Relaxed structures: WMo2AlN4

In WMo2AlN4, one N atom in 12 (next to 1 Mo and 2 W) was replaced by C or S. All runs used one cell of 24 atoms, in which the atoms and the lattice relaxed.

WMo2AlN4 (P1), relaxed in PBE:
24
Lattice="-6.3281 -1.5465 0.7931 -2.237 3.0879 5.3975 -4.0896 4.6365 -4.6079" pbc="T T T"
Mo -5.649 4.637 -3.212
Al -8.865 1.544 -2.188
Al -8.865 4.635 -2.189
N -5.833 1.542 -1.154
N -8.5 3.09 -1.224
N -5.832 4.632 -1.156
W -6.764 -0.002 -0.224
Mo -3.039 1.545 -0.153
W -6.763 3.089 -0.225
W -6.763 6.179 -0.227
Mo -9.367 3.089 0.639
Mo -9.367 6.179 0.637
N -3.59 0.001 0.984
N -3.59 3.091 0.983
N -6.511 -0.002 1.756
N -6.51 3.088 1.755
N -9.917 4.635 1.775
N -6.51 6.178 1.754
Mo -7.887 1.544 2.188
Mo -7.886 4.634 2.187
Al -4.775 3.089 2.417
N -4.41 1.544 3.383
N -4.409 4.634 3.382
N -8.07 1.54 4.244

C substituting for N (next to 1 Mo and 2 W) in WMo2AlN4 (P1), 1 in 12, relaxed in PBE:
24
Lattice="-6.2674 -1.5395 0.7983 -2.2302 3.1152 5.4094 -4.0533 4.6525 -4.5943" pbc="T T T"
Mo -5.573 4.637 -3.099
Al -8.781 1.57 -2.167
Al -8.767 4.652 -2.153
N -5.784 1.545 -1.202
N -8.474 3.102 -1.148
C -5.63 4.623 -0.996
W -6.63 6.232 -0.253
W -6.695 0.071 -0.192
W -6.735 3.035 -0.204
Mo -3.014 1.489 -0.144
Mo -9.222 6.241 0.609
Mo -9.464 3.162 0.669
N -3.61 3.074 0.93
N -3.528 -0.048 1.016
N -6.456 6.245 1.748
N -6.456 -0.009 1.781
N -6.484 3.13 1.776
N -9.838 4.74 1.809
Mo -7.853 1.565 2.156
Mo -7.818 4.684 2.175
Al -4.744 3.121 2.414
N -4.327 1.569 3.343
N -4.403 4.67 3.395
N -8.062 1.645 4.246

S substituting for N (next to 1 Mo and 2 W) in WMo2AlN4 (P1), 1 in 12, relaxed in PBE:
24
Lattice="-6.4789 -1.5312 0.5907 -2.1471 3.0638 5.1602 -4.3417 4.6298 -4.5933" pbc="T T T"
Mo -5.992 4.553 -3.353
Al -9.276 1.58 -2.429
Al -9.278 4.562 -2.442
N -8.842 3.074 -1.42
N -5.985 1.459 -1.149
S -5.321 4.675 -1.028
W -7.099 6.315 -0.625
W -7.077 -0.125 -0.507
W -7.027 3.08 -0.535
Mo -3.222 1.496 -0.22
Mo -10.113 6.092 0.072
Mo -9.533 3.191 0.483
N -3.661 -0.1 0.805
N -3.547 3.071 0.831
N -6.638 6.128 1.381
N -6.692 -0.041 1.465
N -6.655 3.104 1.467
N -9.998 4.771 1.54
Mo -8.053 1.49 2.019
Mo -8.003 4.738 2.012
Al -4.915 3.094 2.115
N -4.558 1.523 3.057
N -4.552 4.627 3.116
N -7.686 1.61 4.24
